Cubic LiBaScTeO6 from first principles

LiBaScTeO6 was built from LiBaPrTeO6 (F-43m) by replacing Pr by Sc.

Structure relaxed by PBE in the program VASP. Also run on that structure: the hybrid HSE03 (our DFT code). Relaxed separately: the machine-learned potential SevenNet-l3i5.

Computing times, on virtual CPUs of a shared Intel Xeon (Granite Rapids) server
Method | k-points | One run
PBE (VASP) | 7×7×7 | not given
r2SCAN (our DFT code) | 7×7×7 | 25 s on 1 CPU
HSE03 (our DFT code) | 4×4×4 | 3.8 min on 1 CPU
SevenNet-l3i5 | n/a | under 1 s on 1 CPU
One run is the wall time to compute the 10-atom cell from scratch, at fixed geometry with those k-points, plus any analysis of its bands, orbitals and charges, which differs between methods.

A machine-learned potential finds that this structure, once disturbed, distorts and gains at least 284 meV per atom. Spin-orbit coupling is left out of the properties listed below, though the crystal holds Te.

Band gap (eV): PBE gives 1.48, HSE03 gives 2.57
Formation energy (eV/atom): PBE gives −1.917, SevenNet-l3i5 gives −1.880
Volume per atom (Å³): PBE gives 12.42, SevenNet-l3i5 gives 12.60
Harmonic-mean electron mass (m_e): PBE gives 1.203
Harmonic-mean hole mass (m_e): PBE gives 0.96
Highest TO phonon at Γ (cm⁻¹): SevenNet-l3i5 gives 717

In PBE the gap is direct; the valence edge is mainly O p; the conduction edge is mainly Sc d.

At 0 K, PBE in our DFT code finds it unstable, with imaginary vibration at the zone centre (down to 302i cm⁻¹).

data_LiBaScTeO6
_symmetry_space_group_name_H-M 'F-43m'
_symmetry_Int_Tables_number 216
_cell_length_a 7.92
_cell_length_b 7.92
_cell_length_c 7.92
_cell_angle_alpha 90
_cell_angle_beta 90
_cell_angle_gamma 90
loop_
_atom_site_label
_atom_site_fract_x
_atom_site_fract_y
_atom_site_fract_z
Li1 0 0 0
O1 0 0 0.2564
Te1 0 0 0.5
Ba1 0.25 0.25 0.25
Sc1 0.25 0.25 0.75

Li has 6 O at 2.03 Å; Te has 6 O at 1.93 Å.